Crystal record: SrZnSn2O6 (R3)

This crystal was built from CdSnO3 (R-3) by replacing 50% of the Cd by Zn in an ordered pattern, then replacing Cd by Sr.

Method
Structure relaxed by PBEsol in our DFT code. Also run on that structure: the hybrid HSE06 (our DFT code). Relaxed separately: PW91+U (VASP; U = 7.5 eV on Zn d).

Computing times, on virtual CPUs of a shared Intel Xeon (Granite Rapids) server
Method | k-points | One run
PBEsol (our DFT code) | 5×5×5 | 22 s on 1 CPU
PW91+U (VASP) | 5×5×5 | not given
HSE06 (our DFT code) | 3×3×3 | 74 s on 1 CPU
One run is the wall time to compute the 10-atom cell from scratch, at fixed geometry with those k-points, plus any analysis of its bands, orbitals and charges, which differs between methods.

The HSE06 k-mesh misses a band edge, which was reached by a step of 0.16 eV along the PBEsol bands.

Properties
Property | Method and value
Band gap (eV) | PBEsol gives 1.70, HSE06 gives 3.38, PW91+U gives 1.72
Formation energy (eV/atom) | PBEsol gives −1.913
Volume per atom (Å³) | PBEsol gives 12.81, PW91+U gives 13.11
Bulk modulus (GPa) | PBEsol gives 122
Harmonic-mean electron mass (m_e) | PBEsol gives 0.234, PW91+U gives 0.237
Shear modulus (GPa) | PBEsol gives 44
Debye temperature from elasticity (K) | PBEsol gives 378

In PBEsol the gap is indirect; the valence edge is mainly O p; the conduction edge is mainly Sn s and O s. The machine-learned potential MACE-MPA-0 has no result, as it relaxes the crystal to another structure.

Stability
At 0 K, PBEsol finds no imaginary vibration at the zone centre.

Structure
The crystal is trigonal (R3). Its primitive cell in fractional coordinates:
a, b, c = 5.851, 5.851, 5.851 Å; α, β, γ = 55.88°, 55.88°, 55.88°
O 0.2472 0.9249 0.5555
O 0.9899 0.4412 0.826
O 0.4412 0.826 0.9899
O 0.5555 0.2472 0.9249
O 0.9249 0.5555 0.2472
O 0.826 0.9899 0.4412
Zn 0.6371 0.6371 0.6371
Sr 0.3751 0.3751 0.3751
Sn 0.848 0.848 0.848
Sn 0.1552 0.1552 0.1552

Sr has 6 O at 2.38 to 2.61 Å; Zn has 6 O at 2.07 to 2.30 Å; Sn has 6 O at 2.03 to 2.16 Å.